MoIr2B4 (Immm)

MoIr2B4 was modelled from MoCo2B4 (Immm) by replacing Co by Ir.

The geometry is from PBE (VASP, 520 eV cutoff) under symmetry constraints. Values from the machine-learned potential MACE-MPA-0 follow a separate relaxation.

Computing times, on virtual CPUs of a shared server
Method | k-points | One run
PBE (VASP) | 13×13×13 | 1.9 min on 2 CPUs
LAK (VASP) | 13×13×13 | 5.4 min on 4 CPUs
MACE-MPA-0 | n/a | under 1 s on 1 CPU
One run is the wall time to compute the 7-atom cell from scratch, at fixed geometry with those k-points, plus any analysis of its bands, orbitals and charges, which differs between methods.

A machine-learned potential finds that this structure, once disturbed, distorts and gains at least 17 meV per atom. The density of states is a broadened average over interpolated bands, and can be 20% or more from the value at the Fermi level itself.

The crystal is orthorhombic, Immm (No. 71), with a = 3.225 Å, b = 3.283 Å, c = 12.801 Å. Its sites are B 4j (0, 1/2, 0.0694), 4i (0, 0, 0.3546); Ir 4i (0, 0, 0.1829); Mo 2b (1/2, 0, 0).

At 0 K, MACE-MPA-0 finds it unstable against strain.

Property | Method and value
Formation energy (eV/atom) | PBE gives −0.195, MACE-MPA-0 gives −0.157
Volume per atom (Å³) | PBE gives 9.68, MACE-MPA-0 gives 9.69
Density of states at E_F (states/eV per atom) | PBE gives 0.26

It has no band gap in PBE, and the states at the Fermi level are mainly Mo d and Ir d.